Tetragonal Ba4ScSbTa2O12 from first principles

This crystal was derived from Pb2BiTaO6 (P4/mmm; itself made from SrTiO3 by substitution) by replacing Pb by Ba, then replacing Bi by Sc, then replacing 50% of the Sc by Sb in an ordered pattern.

Method
We optimised the atoms and lattice with plane-wave PBEsol, keeping the symmetry. For comparison we relaxed it with the machine-learned potential MACE-MPA-0.

Computing times, on virtual CPUs of a shared Intel Xeon (Granite Rapids) server
Method | k-points | One run
PBEsol | 6×6×4 | 86 s on 1 CPU
r2SCAN | 6×6×4 | 3.2 min on 1 CPU
HSEsol | 3×3×2 | 5.2 min on 2 CPUs
MACE-MPA-0 | n/a | under 1 s on 1 CPU
One run is the wall time to compute the 20-atom cell from scratch, at fixed geometry with those k-points, plus any analysis of its bands, orbitals and charges, which differs between methods.

A machine-learned potential finds that this structure, once disturbed, distorts and gains at least 14 meV per atom. The density of states is a broadened average over interpolated bands, and can be 20% or more from the value at the Fermi level itself.

Structure
The crystal is tetragonal (P4/mmm). Its primitive cell in POSCAR format:
Ba4ScSbTa2O12
1.0
4.1274 4.1274 0
-4.1274 4.1274 0
0 0 8.3715
O Ta Ba Sb Sc
12 2 4 1 1
Direct
0.2434 0.2566 0
0.7566 0.7434 0
0.2434 0.7434 0
0.7566 0.2566 0
0.5 0 0.7312
0 0.5 0.7341
0.2503 0.2497 0.5
0.7497 0.7503 0.5
0.2503 0.7503 0.5
0.7497 0.2497 0.5
0.5 0 0.2688
0 0.5 0.2659
0.5 0 0.5
0 0.5 0.5
0 0 0.7607
0.5 0.5 0.7607
0 0 0.2393
0.5 0.5 0.2393
0.5 0 0
0 0.5 0

Properties
Method | Formation energy (eV/atom) | Volume per atom (Å³) | Bulk modulus (GPa) | Density of states within 0.4 eV of E_F (states/eV per atom)
PBEsol | −2.871 | 14.26 | n/a | 0.13
MACE-MPA-0 | −2.939 | 14.99 | 119 | n/a

It has no band gap in PBEsol, and the states at the Fermi level are mainly O p and Sb s.

Stability
At 0 K, MACE-MPA-0 finds it unstable, with imaginary vibration at the zone centre (down to 112i cm⁻¹).